Relaxed structures: Pt2CuAl6

One point defect at a time was put into Pt2CuAl6: Cu vacancy; Cu interstitial. The perfect cell has 36 atoms. Its lattice was held, and the atoms relaxed.

A neutral Cu vacancy in Pt2CuAl6 (P-3m1), 36-atom cell, relaxed in r2SCAN (VASP):
{"group": "P-3m1", "cell": {"a": 8.219, "c": 10.266}, "sites": [["Al", "2c", 0, 0, 0.2435], ["Al", "2d", "1/3", "2/3", 0.0801], ["Al", "2d", "1/3", "2/3", 0.5808], ["Al", "6i", 0.0001, 0.5001, 0.2461], ["Al", "6i", 0.1668, 0.3336, 0.9229], ["Al", "6i", 0.1673, 0.3346, 0.4231], ["Cu", "3e", 0, 0.5, 0], ["Pt", "2d", "1/3", "2/3", 0.3293], ["Pt", "6i", 0.1654, 0.3308, 0.6737]]}

A neutral Cu vacancy in Pt2CuAl6 (P-3m1), 36-atom cell, relaxed in PBEsol (GPAW):
{"group": "P-3m1", "cell": {"a": 8.223, "c": 10.279}, "sites": [["Al", "2c", 0, 0, 0.2409], ["Al", "2d", "1/3", "2/3", 0.0798], ["Al", "2d", "1/3", "2/3", 0.581], ["Al", "6i", 0, 0.5, 0.2455], ["Al", "6i", 0.1658, 0.3316, 0.9233], ["Al", "6i", 0.1671, 0.3343, 0.4229], ["Cu", "3e", 0, 0.5, 0], ["Pt", "2d", "1/3", "2/3", 0.3294], ["Pt", "6i", 0.1653, 0.3306, 0.6737]]}

A neutral Cu interstitial in Pt2CuAl6 (P-3m1), 36-atom cell, relaxed in r2SCAN (VASP):
{"group": "P3m1", "cell": {"a": 8.219, "c": 10.266}, "sites": [["Al", "1a", 0, 0, 0.4306], ["Al", "1a", 0, 0, 0.9186], ["Al", "1b", "1/3", "2/3", 0.2507], ["Al", "1b", "1/3", "2/3", 0.7589], ["Al", "1c", "2/3", "1/3", 0.0853], ["Al", "1c", "2/3", "1/3", 0.5855], ["Al", "3d", 0.0029, 0.5014, 0.4262], ["Al", "3d", 0.1673, 0.3346, 0.5832], ["Al", "3d", 0.172, 0.344, 0.0807], ["Al", "3d", 0.3335, 0.1667, 0.7603], ["Al", "3d", 0.3438, 0.1719, 0.2527], ["Al", "3d", 0.5006, 0.0012, 0.9253], ["Cu", "1a", 0, 0, 0.1663], ["Cu", "1b", "1/3", "2/3", 0.0023], ["Cu", "3d", 0.3314, 0.1657, 0.0067], ["Pt", "1a", 0, 0, 0.6747], ["Pt", "1c", "2/3", "1/3", 0.3382], ["Pt", "3d", 0.1651, 0.3301, 0.3314], ["Pt", "3d", 0.5, 0, 0.676]]}

A neutral Cu interstitial in Pt2CuAl6 (P-3m1), 36-atom cell, relaxed in PBEsol (GPAW):
{"group": "P3m1", "cell": {"a": 8.223, "c": 10.279}, "sites": [["Al", "1a", 0, 0, 0.4307], ["Al", "1a", 0, 0, 0.9187], ["Al", "1b", "1/3", "2/3", 0.2505], ["Al", "1b", "1/3", "2/3", 0.7591], ["Al", "1c", "2/3", "1/3", 0.0852], ["Al", "1c", "2/3", "1/3", 0.5856], ["Al", "3d", 0.0033, 0.5016, 0.4262], ["Al", "3d", 0.1673, 0.3345, 0.5832], ["Al", "3d", 0.1721, 0.3442, 0.0807], ["Al", "3d", 0.3335, 0.1667, 0.7606], ["Al", "3d", 0.3442, 0.1721, 0.2524], ["Al", "3d", 0.5008, 0.0016, 0.9252], ["Cu", "1a", 0, 0, 0.1672], ["Cu", "1b", "1/3", "2/3", 0.0019], ["Cu", "3d", 0.3312, 0.1656, 0.0068], ["Pt", "1a", 0, 0, 0.6747], ["Pt", "1c", "2/3", "1/3", 0.3387], ["Pt", "3d", 0.1649, 0.3298, 0.3311], ["Pt", "3d", 0.5, 0, 0.676]]}
